Relaxed structures: CrTeO6

In CrTeO6, every Te atom was replaced by S or Re. Each began in the structure of CrTeO6, and the atoms and the lattice relaxed within its symmetry.

CrTeO6 (P4mm), unstable to distortion according to a learned potential, relaxed in r2SCAN+rVV10 (VASP):
{"group": "P4mm", "cell": {"a": 5.145, "c": 3.832}, "sites": [["Cr", "1a", 0, 0, 0.9222], ["O", "1a", 0, 0, 0.5111], ["O", "1b", 0.5, 0.5, 0.5035], ["O", "4d", 0.2419, 0.2419, 0.0154], ["Te", "1b", 0.5, 0.5, 0.0018]]}

CrSO6 (P4mm), unstable to distortion according to a learned potential, relaxed in PBEsol (VASP):
{"group": "P4mm", "cell": {"a": 4.645, "c": 4.797}, "sites": [["Cr", "1a", 0, 0, 0.9053], ["O", "1a", 0, 0, 0.5829], ["O", "1b", 0.5, 0.5, 0.5941], ["O", "4d", 0.2673, 0.2673, 0.006], ["S", "1b", 0.5, 0.5, 0.8935]]}

CrSO6 (P4mm), unstable to distortion according to a learned potential, relaxed in r2SCAN+rVV10 (VASP):
{"group": "P4mm", "cell": {"a": 4.643, "c": 4.486}, "sites": [["Cr", "1a", 0, 0, 0.9062], ["O", "1a", 0, 0, 0.558], ["O", "1b", 0.5, 0.5, 0.5788], ["O", "4d", 0.2683, 0.2683, 0.015], ["S", "1b", 0.5, 0.5, 0.8968]]}

CrReO6 (P4mm), unstable to distortion according to a learned potential, relaxed in r2SCAN+rVV10 (VASP):
{"group": "P4mm", "cell": {"a": 5.087, "c": 4.032}, "sites": [["Cr", "1a", 0, 0, 0.9054], ["O", "1a", 0, 0, 0.5126], ["O", "1b", 0.5, 0.5, 0.5044], ["O", "4d", 0.2473, 0.2473, 0.0005], ["Re", "1b", 0.5, 0.5, 0.0757]]}
